Computed properties of HfTiMn2Cu8Ga4 (I4/mmm)

HfTiMn2Cu8Ga4 was derived from TiMnCu4Ga2 (P4/mmm) by replacing 50% of the Ti by Hf in an ordered pattern.

Method
We optimised the atoms and lattice with plane-wave r2SCAN in VASP, keeping the symmetry. For comparison we relaxed it with PBEsol (VASP) and the machine-learned potential PET-OMat-S.

Computing times, on virtual CPUs of a shared AMD EPYC server
Method | k-points | One run
r2SCAN (VASP) | 6×6×6 | not given
PBEsol (VASP) | 6×6×6 | not given
PET-OMat-S | n/a | under 1 s on 1 CPU
PBEsol+DMFT (w2dynamics) | 6×6×6 | 11 min on 16 CPUs
One run is the wall time to compute the 16-atom cell from scratch, at fixed geometry with those k-points, plus any analysis of its bands, orbitals and charges, which differs between methods. DMFT's k-points and times are for primitive cells, which can have fewer atoms, and one run covers its bands and all the iterations of its loop.

r2SCAN tends to overstate a metal's moments. The formation energy's elemental references include antiferromagnetic fcc Mn. Bulk HfTiMn2Cu8Ga4 was computed with parallel spins. At its relaxed geometry under PBEsol, one antiparallel start ends about 85 meV per magnetic atom higher, and no other order was tried.

Structure
The crystal is tetragonal (I4/mmm). Its primitive cell in extended XYZ format, in Å:
16
Lattice="-4.2427 4.2427 0 -4.2427 -4.2427 0 4.2427 0 6" pbc="T T T"
Hf 0 0 0
Ti -4.243 0 0
Mn -2.121 -2.121 3
Mn -2.121 2.121 3
Cu -4.243 -2.063 1.547
Cu -4.243 2.063 1.547
Cu 0 2.063 4.453
Cu 0 -2.063 4.453
Cu -6.306 0 1.547
Cu -2.18 0 1.547
Cu 2.063 0 4.453
Cu -2.063 0 4.453
Ga 0 0 2.953
Ga -4.243 0 3.047
Ga -2.121 -2.121 0
Ga -2.121 2.121 0

Properties
Property | Method and value
Formation energy (eV/atom) | r2SCAN gives −0.199, PBEsol gives −0.133, PET-OMat-S gives −0.141
Spin moment per atom (μB) | r2SCAN gives 0.53, PBEsol gives 0.47
Volume per atom (Å³) | r2SCAN gives 13.50, PBEsol gives 13.18, PET-OMat-S gives 13.76
Bulk modulus (GPa) | PET-OMat-S gives 124

It has no band gap in r2SCAN. Dynamical mean-field theory (PBEsol+DMFT in w2dynamics; U = 6 eV and J = 0.76 eV on Mn d; U = 3.7 eV and J = 0.57 eV on Ti d) describes the paramagnet at 600 K. Such results depend on U and J. The paramagnet is a bad metal, in which d electrons of Mn scatter too strongly to form quasiparticles, so it has no mass enhancement. It has unscreened d moments of up to 3.6 μB.

Stability
At 0 K, PET-OMat-S finds no imaginary vibration in a supercell of 64 atoms.